Crystal record: Fe6MoO12 (P1)

The starting structure is that of Sc6WO12 (R-3), with Sc replaced by Fe, and W replaced by Mo.

Method
VASP relaxed the atoms and the lattice in PBE+U, with PBE PAW potentials (O, Fe_pv, Mo_pv), a 520 eV cutoff, Gaussian smearing of 0.05 eV, U = 5.3 eV on Fe d, U = 4.38 eV on Mo d and 4×4×4 k-points along the computed cell's own vectors. r2SCAN was run once at that geometry, with no U, from the same starting spins. The spins are collinear and spin–orbit coupling is left out, so no moment has an orbital part. An atom's moment is the part within a sphere round it, so the atoms' moments needn't add up to the cell's. In a test, such moments on V to Ni lay typically 0.2 to 0.4 μB from measured ordered moments. In a test, a search of spin orders like the one below ended with antiparallel spins for three in four known antiferromagnets, and with parallel ones for seven in eight ferromagnets.

Computing times, on virtual CPUs of a shared server
Method | k-points | Work | Runs | Total CPU time
PBE+U (VASP) | 4×4×4 | 1 cell of 19 atoms, relaxed | 7 | 2.6 h
r2SCAN (VASP) | 4×4×4 | 1 cell of 19 atoms, fixed geometry | 1 | 44 min
A total includes any relaxation, mostly from another method's geometry, and further runs for band edges, spin states, other properties or references, whose cells and meshes can differ.

The atoms moved far, or the cell changed much in shape, as it relaxed. So its bonds may not be those of the starting structure. The relaxed crystal lies within 0.1 Å of the higher symmetry R-3. In a test of crystals so near a higher symmetry, about one in twenty had stopped over 1 meV per atom short of its minimum. The PBE+U formation energy is against the pure elements, each relaxed by the same method but with no U on Fe or Mo. It includes the fitted corrections of Wang et al. (2021) that the Materials Project uses: −0.687 eV for each O, −2.256 eV for each Fe and −3.202 eV for each Mo. In a test on known compounds, such values lay typically 0.05 eV per atom from measured enthalpies, and over 0.18 in one case of ten. It doesn't show whether the crystal is stable against other compounds.

Results
Net spin moment of the 19-atom cell: PBE+U gives 0.00 μB, r2SCAN gives 0.00 μB
Formation energy: PBE+U gives −1.712 eV/atom
Volume: PBE+U gives 10.60 Å³ per atom

In PBE+U the state given has antiparallel spins that cancel, and a gap at the computed k-points. Its spins started with sizes of 5 μB on Fe. The crystal was first relaxed from a start with parallel spins, and two other patterns of signs were then tried at that geometry. The lower lay 91 meV per atom of Fe below the first state, so it was relaxed in its turn and is the one given. The first had parallel spins, with a net moment of 30.00 μB for this cell. An order that wasn't tried may lie lower. The relaxation kept the symmetry of the atoms and their starting spins. Any distortions of under 0.02 Å were then averaged out. The crystal started in the space group R-3 and ended in P1. That change may belong to this one state at 0 K, and need not be seen in a sample.

Structure
The crystal is triclinic (P1). Its 19-atom cell in POSCAR format:
Fe6MoO12
1.0
4.5354 2.6152 2.8282
-4.539 2.6233 2.8264
0.0053 -5.2349 2.8239
O Fe Mo
12 6 1
Direct
0.9506 0.1192 0.3062
0.3058 0.9514 0.1211
0.1193 0.3037 0.9505
0.0487 0.8785 0.6952
0.6938 0.049 0.8827
0.8795 0.6943 0.0502
0.4098 0.594 0.8198
0.8207 0.4143 0.5973
0.5953 0.8203 0.4133
0.5857 0.404 0.1785
0.1776 0.5862 0.4027
0.4041 0.1781 0.587
0.1426 0.34 0.6038
0.6077 0.1436 0.3349
0.3383 0.6056 0.1437
0.8583 0.6619 0.3948
0.3986 0.861 0.662
0.6618 0.3952 0.8572
0.0016 0.9998 0.9992

Spin moments in μB, in the same order of atoms:
PBE+U: 0.12 0.00 −0.02 0.02 −0.11 −0.01 −0.16 0.14 −0.01 0.01 0.00 0.01 4.27 4.28 −4.27 4.27 −4.28 −4.27 0.00
r2SCAN: 0.17 0.00 −0.02 0.02 −0.14 −0.01 −0.20 0.17 −0.01 0.01 0.00 0.02 4.06 4.07 −4.05 4.05 −4.07 −4.06 0.00